Relaxed structures: YGeBi

One point defect at a time was put into YGeBi: Y vacancy; Bi vacancy; Y-on-Bi antisite. The perfect cell has 30 atoms. Its lattice was held, and the atoms relaxed.

YGeBi (Cmcm), relaxed in r2SCAN+D3(BJ):
{"group": "Cmcm", "cell": {"a": 4.422, "b": 16.496, "c": 4.139}, "sites": [["Bi", "4c", 0, 0.2531, 0.25], ["Ge", "4c", 0, 0.4506, 0.75], ["Y", "4c", 0, 0.0946, 0.75]]}

A neutral Y vacancy in YGeBi (Cmcm), 30-atom cell, relaxed in r2SCAN:
29
Lattice="2.2228 -8.3246 4.1599 2.2228 8.3246 4.1599 -8.8914 0 4.1599" pbc="T T T"
Y 0.008 1.592 1.018
Y -0.011 -1.597 3.073
Ge -2.223 0.826 3.12
Y -4.434 -1.597 3.167
Bi 0.032 4.294 3.163
Bi -4.494 -4.441 5.173
Bi 0.024 -4.224 5.201
Ge -6.669 -0.836 5.2
Ge -2.219 -0.814 5.181
Ge 2.184 -0.787 5.193
Y -4.454 1.592 5.221
Y -0.03 1.559 5.186
Bi 2.271 3.883 5.227
Bi -2.246 4.1 5.199
Ge -0.004 7.51 5.219
Bi -2.255 -4.03 7.236
Ge -4.43 -7.533 7.302
Bi -6.643 -4.028 7.27
Y 0 -1.555 7.28
Y -4.453 -1.483 7.34
Ge -6.684 0.792 7.258
Ge -2.234 0.789 7.263
Ge 2.234 0.789 7.297
Bi -4.471 4.296 7.29
Bi 0 4.261 7.28
Bi -4.446 -4.195 9.36
Ge -2.184 -0.787 9.367
Y 0.03 1.559 9.373
Y -4.439 -1.483 11.38

A neutral Y vacancy in YGeBi (Cmcm), 30-atom cell, relaxed in PBEsol:
29
Lattice="2.2102 -8.0822 4.1475 2.2102 8.0822 4.1475 -8.8409 0 4.1475" pbc="T T T"
Y 0.004 1.52 1.028
Y -0.004 -1.527 3.064
Ge -2.21 0.831 3.111
Bi 0.029 4.159 3.15
Y -4.416 -1.527 3.157
Bi -4.465 -4.311 5.159
Bi 0.022 -4.084 5.186
Ge -6.631 -0.838 5.184
Ge -2.207 -0.831 5.178
Ge 2.185 -0.801 5.178
Y -4.424 1.52 5.194
Y -0.038 1.493 5.167
Bi 2.255 3.771 5.21
Bi -2.232 3.998 5.183
Ge -0.003 7.251 5.191
Bi -6.608 -3.948 7.249
Bi -2.239 -3.923 7.219
Ge -6.629 0.819 7.246
Ge -4.422 -7.263 7.27
Y 0 -1.483 7.258
Y -4.424 -1.432 7.308
Ge -2.23 0.823 7.256
Ge 2.23 0.823 7.261
Bi -4.443 4.135 7.267
Bi 0 4.132 7.258
Bi -4.42 -4.073 9.332
Ge -2.185 -0.801 9.338
Y 0.038 1.493 9.349
Y -4.417 -1.432 11.355

A neutral Bi vacancy in YGeBi (Cmcm), 30-atom cell, relaxed in r2SCAN:
29
Lattice="2.2228 -8.3246 4.1599 2.2228 8.3246 4.1599 -8.8914 0 4.1599" pbc="T T T"
Y -0.055 1.537 1.071
Bi 0.388 4.172 2.928
Ge -2.223 0.808 3.12
Y 0.021 -1.612 3.161
Bi -2.109 4.136 4.998
Bi -4.681 -4.212 5.05
Ge -6.669 -0.812 5.2
Ge -2.218 -0.824 5.198
Ge 2.245 -0.831 5.218
Y -4.391 1.537 5.169
Y 0.027 1.608 5.182
Ge -0.004 7.5 5.202
Bi 2.459 4.113 5.35
Bi -0.114 -4.188 5.402
Bi -4.718 4.237 6.874
Y -4.446 -1.541 7.208
Y -2.244 6.712 7.239
Ge -4.458 -7.497 7.295
Y 0 -1.557 7.28
Ge -6.657 0.828 7.264
Ge -2.22 0.832 7.266
Ge 2.22 0.832 7.294
Bi 0 4.21 7.28
Bi -2.611 -4.152 7.471
Bi -6.396 -4.088 7.686
Ge -2.245 -0.831 9.342
Y -4.446 1.57 9.36
Y -0.027 1.608 9.377
Y -4.446 -1.541 11.511

A neutral Bi vacancy in YGeBi (Cmcm), 30-atom cell, relaxed in PBEsol:
29
Lattice="2.2102 -8.0822 4.1475 2.2102 8.0822 4.1475 -8.8409 0 4.1475" pbc="T T T"
Y -0.046 1.462 1.073
Bi 0.396 4.053 2.916
Ge -2.21 0.818 3.111
Y 0.023 -1.541 3.155
Bi -4.66 -4.086 5.031
Bi -2.101 4.003 4.981
Y -4.374 1.462 5.148
Ge -6.631 -0.835 5.184
Ge -2.202 -0.844 5.183
Ge 2.232 -0.844 5.207
Y 0.029 1.532 5.168
Ge -0.008 7.238 5.185
Bi 2.45 3.996 5.337
Bi -0.109 -4.079 5.387
Bi -4.699 4.116 6.842
Y -4.42 -1.466 7.192
Ge -6.617 0.851 7.239
Ge -2.207 0.855 7.239
Y -2.233 6.541 7.213
Ge -4.434 -7.231 7.277
Y 0 -1.489 7.258
Ge 2.207 0.855 7.277
Bi 0 4.089 7.258
Bi -2.606 -4.029 7.453
Bi -6.352 -3.966 7.674
Ge -2.232 -0.844 9.309
Y -4.42 1.502 9.332
Y -0.029 1.532 9.348
Y -4.421 -1.466 11.471

A neutral Y-on-Bi antisite in YGeBi (Cmcm), 30-atom cell, relaxed in r2SCAN:
30
Lattice="2.2228 -8.3246 4.1599 2.2228 8.3246 4.1599 -8.8914 0 4.1599" pbc="T T T"
Bi 0.114 4.347 2.996
Y -4.462 -1.582 3.116
Y 0.016 -1.582 3.123
Ge -2.223 0.764 3.12
Ge 2.235 -0.756 5.142
Bi -2.131 4.131 5.121
Y 1.939 -6.885 5.179
Bi -4.517 -4.2 5.197
Ge -6.669 -0.841 5.2
Ge -2.186 -0.828 5.232
Y -4.162 1.439 5.221
Y 0.017 1.602 5.154
Bi 2.294 4.125 5.203
Ge -0.037 7.497 5.168
Bi -0.092 -4.194 5.278
Ge -6.664 0.908 7.131
Bi -4.494 4.322 7.101
Y -4.461 -1.504 7.24
Ge 2.175 0.821 7.22
Y 0 -1.559 7.28
Ge -2.175 0.821 7.339
Bi 0 4.21 7.28
Ge -4.45 -7.417 7.429
Bi -2.337 -3.977 7.404
Bi -6.621 -4.002 7.459
Y -4.446 -4.939 9.36
Ge -2.235 -0.756 9.418
Y -4.446 1.613 9.36
Y -0.017 1.602 9.406
Y -4.43 -1.504 11.479

A neutral Y-on-Bi antisite in YGeBi (Cmcm), 30-atom cell, relaxed in PBEsol:
30
Lattice="2.2102 -8.0822 4.1475 2.2102 8.0822 4.1475 -8.8409 0 4.1475" pbc="T T T"
Y -0.248 1.391 1.018
Bi 0.097 4.212 2.991
Y -4.425 -1.513 3.107
Y 0.004 -1.513 3.115
Ge -2.21 0.801 3.111
Ge 2.222 -0.803 5.143
Y 0.015 1.532 5.135
Bi -2.12 4.008 5.109
Bi -4.485 -4.076 5.183
Ge -6.631 -0.852 5.184
Ge -2.177 -0.839 5.212
Y -4.172 1.391 5.204
Bi 2.275 4.006 5.185
Ge -0.034 7.243 5.157
Bi -0.09 -4.075 5.26
Ge -6.629 0.903 7.141
Bi -4.455 4.194 7.092
Y -4.433 -1.449 7.238
Ge 2.166 0.843 7.209
Y 0 -1.486 7.258
Ge -2.166 0.843 7.307
Bi 0 4.085 7.258
Ge -4.422 -7.18 7.375
Bi -6.596 -3.888 7.424
Bi -2.307 -3.87 7.377
Y -4.42 -4.737 9.332
Y -4.42 1.549 9.332
Ge -2.222 -0.803 9.373
Y -0.015 1.532 9.381
Y -4.408 -1.449 11.425

A neutral Y-on-Bi antisite in YGeBi (Cmcm), 30-atom cell, relaxed in r2SCAN+D3(BJ):
30
Lattice="2.2109 -8.2481 4.1394 2.2109 8.2481 4.1394 -8.8437 0 4.1394" pbc="T T T"
Bi 0.112 4.305 2.983
Y -4.436 -1.565 3.102
Y 0.014 -1.565 3.108
Ge -2.211 0.769 3.105
Ge 2.223 -0.762 5.123
Y 0.016 1.586 5.127
Bi -2.12 4.093 5.096
Ge -0.036 7.423 5.144
Y 1.939 -6.82 5.154
Y -2.227 -6.662 5.221
Bi -4.493 -4.162 5.17
Ge -6.633 -0.839 5.174
Ge -2.175 -0.826 5.204
Y -4.15 1.428 5.195
Bi 2.282 4.086 5.178
Bi -0.09 -4.156 5.252
Ge -6.629 0.9 7.106
Bi -4.469 4.284 7.067
Y -4.436 -1.491 7.21
Y 0 -1.541 7.244
Ge 2.164 0.823 7.188
Bi 0 4.171 7.244
Ge -2.164 0.823 7.3
Ge -4.425 -7.348 7.382
Bi -6.585 -3.964 7.421
Bi -2.323 -3.943 7.366
Y -4.422 -4.888 9.314
Y -4.422 1.597 9.314
Ge -2.223 -0.762 9.365
Y -4.408 -1.491 11.417
